Relaxed structures: Ba2CuO3

In Ba2CuO3, one Cu atom in 5 was replaced by Zn, As or Sn. All runs used one cell of 30 atoms, in which the atoms and the lattice relaxed.

Ba2CuO3 (Immm), relaxed in PBEsol:
{"group": "Immm", "cell": {"a": 3.765, "b": 4.088, "c": 12.903}, "sites": [["Ba", "4i", 0, 0, 0.3544], ["Cu", "2a", 0, 0, 0], ["O", "2d", 0, 0.5, 0], ["O", "4i", 0, 0, 0.1476]]}

Zn substituting for Cu in Ba2CuO3 (Immm), 1 in 5, relaxed in PBEsol:
{"group": "C2/m", "cell": {"a": 11.965, "b": 12.925, "c": 8.553, "beta": 130.81}, "sites": [["Ba", "4g", 0, 0.3542, 0], ["Ba", "8j", 0.1025, 0.1449, 0.4055], ["Ba", "8j", 0.1977, 0.3533, 0.7968], ["Cu", "4i", 0.0974, 0.5, 0.3963], ["Cu", "4i", 0.2011, 0, 0.8047], ["O", "2c", 0, 0, 0.5], ["O", "4g", 0, 0.1465, 0], ["O", "4i", 0.0945, 0.5, 0.8902], ["O", "4i", 0.2104, 0, 0.3162], ["O", "8j", 0.0969, 0.3507, 0.395], ["O", "8j", 0.2017, 0.147, 0.8051], ["Zn", "2a", 0, 0, 0]]}

Zn substituting for Cu in Ba2CuO3 (Immm), 1 in 5, relaxed in r2SCAN:
{"group": "C2/m", "cell": {"a": 12.078, "b": 13.063, "c": 8.631, "beta": 130.9}, "sites": [["Ba", "4g", 0, 0.3541, 0], ["Ba", "8j", 0.1024, 0.1446, 0.4056], ["Ba", "8j", 0.1978, 0.3535, 0.7968], ["Cu", "4i", 0.0975, 0.5, 0.3962], ["Cu", "4i", 0.2016, 0, 0.8052], ["O", "2c", 0, 0, 0.5], ["O", "4g", 0, 0.1451, 0], ["O", "4i", 0.093, 0.5, 0.8883], ["O", "4i", 0.2108, 0, 0.3169], ["O", "8j", 0.097, 0.3516, 0.3952], ["O", "8j", 0.2022, 0.1461, 0.8056], ["Zn", "2a", 0, 0, 0]]}

Zn substituting for Cu in Ba2CuO3 (Immm), 1 in 5, relaxed in HSE06 (doubtful: the cells may differ in a second way, such as a distortion that only some of them made, so their differences needn't come from the stated change):
{"group": "C2/m", "cell": {"a": 12.026, "b": 12.885, "c": 8.633, "beta": 129.03}, "sites": [["Ba", "4g", 0, 0.3554, 0], ["Ba", "8j", 0.1009, 0.145, 0.4081], ["Ba", "8j", 0.1984, 0.3542, 0.8023], ["Cu", "4i", 0.108, 0.5, 0.4105], ["Cu", "4i", 0.1981, 0, 0.8007], ["O", "2c", 0, 0, 0.5], ["O", "4g", 0, 0.1435, 0], ["O", "4i", 0.0612, 0.5, 0.8442], ["O", "4i", 0.2153, 0, 0.3267], ["O", "8j", 0.1051, 0.3531, 0.4074], ["O", "8j", 0.2084, 0.149, 0.814], ["Zn", "2a", 0, 0, 0]]}

As substituting for Cu in Ba2CuO3 (Immm), 1 in 5, relaxed in PBEsol:
30
Lattice="7.5906 4.1611 0.0525 5.6404 -2.0668 -6.4929 -5.7272 2.0605 -6.5666" pbc="T T T"
As 0.342 0.018 -12.738
Ba 1.864 2.212 -11.052
Ba 5.533 1.999 -11.04
O 0.037 0.013 -10.918
O -1.935 2.12 -8.458
Ba 3.718 -0.071 -8.427
O 9.45 1.997 -8.413
O 1.889 2.126 -8.403
O 5.653 2.055 -8.359
Ba 3.669 4.253 -8.38
Ba 7.515 4.154 -8.283
O 1.899 -0.228 -6.551
Cu 1.931 1.985 -6.544
Cu 9.45 2.001 -6.472
Cu -2.017 2.125 -6.526
Cu 5.603 2.198 -6.5
O 5.538 4.339 -6.501
O 1.368 4.795 -6.505
O 5.32 -0.474 -6.446
O 9.376 0.012 -6.442
Ba -0.037 0.023 -4.761
O 1.937 2.148 -4.682
Ba 3.627 0.011 -4.555
O 5.633 2.049 -4.627
O -1.961 2.117 -4.598
O 9.484 2.018 -4.526
Ba 3.839 4.055 -4.534
O 0.207 0.052 -2.357
Ba 1.813 2.045 -1.87
Ba 5.621 2.058 -1.879

As substituting for Cu in Ba2CuO3 (Immm), 1 in 5, relaxed in HSE06:
30
Lattice="7.6498 4.2219 0.0637 5.6834 -2.1117 -6.5597 -5.7897 2.1066 -6.651" pbc="T T T"
O 3.65 2.08 -13.153
As 0.272 0.013 -12.777
Ba 5.57 2.021 -11.134
Ba 1.874 2.262 -11.148
O -0.017 -0.002 -11.003
Ba 3.711 -0.082 -8.496
O 9.56 1.96 -8.5
O -1.962 2.21 -8.533
O 1.906 2.185 -8.501
Ba 3.685 4.381 -8.462
O 5.729 2.056 -8.432
Ba 7.541 4.192 -8.338
O 1.888 -0.368 -6.639
Cu 1.948 2.126 -6.637
Cu 5.673 2.125 -6.566
Cu -2.045 2.225 -6.6
O 5.567 4.572 -6.57
O 1.272 4.987 -6.574
O 5.284 -0.594 -6.492
Cu 9.536 1.961 -6.544
Ba -0.038 0.02 -4.861
O 1.976 2.22 -4.771
O 5.678 2.065 -4.683
O -1.99 2.207 -4.67
Ba 3.592 0.023 -4.621
O 9.569 1.986 -4.582
Ba 3.918 4.093 -4.588
O 0.3 0.051 -2.496
Ba 1.802 2.054 -1.899
Ba 5.671 2.078 -1.901

Sn substituting for Cu in Ba2CuO3 (Immm), 1 in 5, relaxed in PBEsol:
{"group": "C2/m", "cell": {"a": 11.971, "b": 12.94, "c": 8.553, "beta": 128.96}, "sites": [["Ba", "4g", 0, 0.3605, 0], ["Ba", "8j", 0.1095, 0.1481, 0.418], ["Ba", "8j", 0.1892, 0.3525, 0.7961], ["Cu", "4i", 0.0961, 0.5, 0.3968], ["Cu", "4i", 0.1847, 0, 0.7956], ["O", "2c", 0, 0, 0.5], ["O", "4g", 0, 0.159, 0], ["O", "4i", 0.1236, 0.5, 0.9348], ["O", "4i", 0.1883, 0, 0.2798], ["O", "8j", 0.0992, 0.3541, 0.3994], ["O", "8j", 0.1846, 0.1492, 0.7933], ["Sn", "2a", 0, 0, 0]]}

Sn substituting for Cu in Ba2CuO3 (Immm), 1 in 5, relaxed in r2SCAN:
{"group": "C2/m", "cell": {"a": 12.091, "b": 13.016, "c": 8.639, "beta": 128.41}, "sites": [["Ba", "4g", 0, 0.3609, 0], ["Ba", "8j", 0.1103, 0.1484, 0.4191], ["Ba", "8j", 0.188, 0.3532, 0.7961], ["Cu", "4i", 0.0978, 0.5, 0.3979], ["Cu", "4i", 0.1826, 0, 0.7912], ["O", "2c", 0, 0, 0.5], ["O", "4g", 0, 0.1564, 0], ["O", "4i", 0.1298, 0.5, 0.9452], ["O", "4i", 0.1823, 0, 0.2703], ["O", "8j", 0.0997, 0.3552, 0.3992], ["O", "8j", 0.1817, 0.1497, 0.7896], ["Sn", "2a", 0, 0, 0]]}

Sn substituting for Cu in Ba2CuO3 (Immm), 1 in 5, relaxed in HSE06:
{"group": "C2/m", "cell": {"a": 12.094, "b": 12.937, "c": 8.647, "beta": 127.82}, "sites": [["Ba", "4g", 0, 0.361, 0], ["Ba", "8j", 0.1109, 0.1488, 0.4198], ["Ba", "8j", 0.1861, 0.3536, 0.795], ["Cu", "4i", 0.0977, 0.5, 0.3968], ["Cu", "4i", 0.181, 0, 0.7873], ["O", "2c", 0, 0, 0.5], ["O", "4g", 0, 0.1555, 0], ["O", "4i", 0.1333, 0.5, 0.952], ["O", "4i", 0.1785, 0, 0.2631], ["O", "8j", 0.0992, 0.354, 0.3981], ["O", "8j", 0.1779, 0.1505, 0.7848], ["Sn", "2a", 0, 0, 0]]}
